Relaxed structures: Ba2UNiO6

In Ba2UNiO6, every U atom was replaced by Mo or Re. Each began in the structure of Ba2UNiO6, and the atoms and the lattice relaxed within its symmetry.

Ba2MoNiO6 (Fm-3m), spin-polarized, not the ground state, relaxed in HSE06:
{"group": "Fm-3m", "cell": {"a": 8.043}, "sites": [["Ba", "8c", 0.25, 0.25, 0.25], ["Mo", "4a", 0, 0, 0], ["Ni", "4b", 0, 0, 0.5], ["O", "24e", 0, 0, 0.2376]]}

Ba2ReNiO6 (Fm-3m), spin-polarized, relaxed in PBEsol (doubtful):
{"group": "Fm-3m", "cell": {"a": 8.004}, "sites": [["Ba", "8c", 0.25, 0.25, 0.25], ["Ni", "4b", 0, 0, 0.5], ["O", "24e", 0, 0, 0.2388], ["Re", "4a", 0, 0, 0]]}

Ba2ReNiO6 (Fm-3m), spin-polarized, relaxed in PBEsol+U:
{"group": "Fm-3m", "cell": {"a": 8.004}, "sites": [["Ba", "8c", 0.25, 0.25, 0.25], ["Ni", "4b", 0, 0, 0.5], ["O", "24e", 0, 0, 0.2389], ["Re", "4a", 0, 0, 0]]}

Ba2ReNiO6 (Fm-3m), spin-polarized, relaxed in r2SCAN (doubtful):
{"group": "Fm-3m", "cell": {"a": 8.046}, "sites": [["Ba", "8c", 0.25, 0.25, 0.25], ["Ni", "4b", 0, 0, 0.5], ["O", "24e", 0, 0, 0.2395], ["Re", "4a", 0, 0, 0]]}

Ba2ReNiO6 (Fm-3m), spin-polarized, relaxed in HSE06 (doubtful):
{"group": "Fm-3m", "cell": {"a": 8.04}, "sites": [["Ba", "8c", 0.25, 0.25, 0.25], ["Ni", "4b", 0, 0, 0.5], ["O", "24e", 0, 0, 0.238], ["Re", "4a", 0, 0, 0]]}

Ba2ReNiO6 (Fm-3m), held on the lattice of Ba2UNiO6, spin-polarized, relaxed in PBEsol:
{"group": "Fm-3m", "cell": {"a": 8.251}, "sites": [["Ba", "8c", 0.25, 0.25, 0.25], ["Ni", "4b", 0, 0, 0.5], ["O", "24e", 0, 0, 0.233], ["Re", "4a", 0, 0, 0]]}

Ba2ReNiO6 (Fm-3m), held on the lattice of Ba2UNiO6, spin-polarized, relaxed in r2SCAN (doubtful):
{"group": "Fm-3m", "cell": {"a": 8.332}, "sites": [["Ba", "8c", 0.25, 0.25, 0.25], ["Ni", "4b", 0, 0, 0.5], ["O", "24e", 0, 0, 0.2342], ["Re", "4a", 0, 0, 0]]}

Ba2ReNiO6 (Fm-3m), held on the lattice of Ba2UNiO6, spin-polarized, relaxed in HSE06 (doubtful):
{"group": "Fm-3m", "cell": {"a": 8.331}, "sites": [["Ba", "8c", 0.25, 0.25, 0.25], ["Ni", "4b", 0, 0, 0.5], ["O", "24e", 0, 0, 0.2328], ["Re", "4a", 0, 0, 0]]}
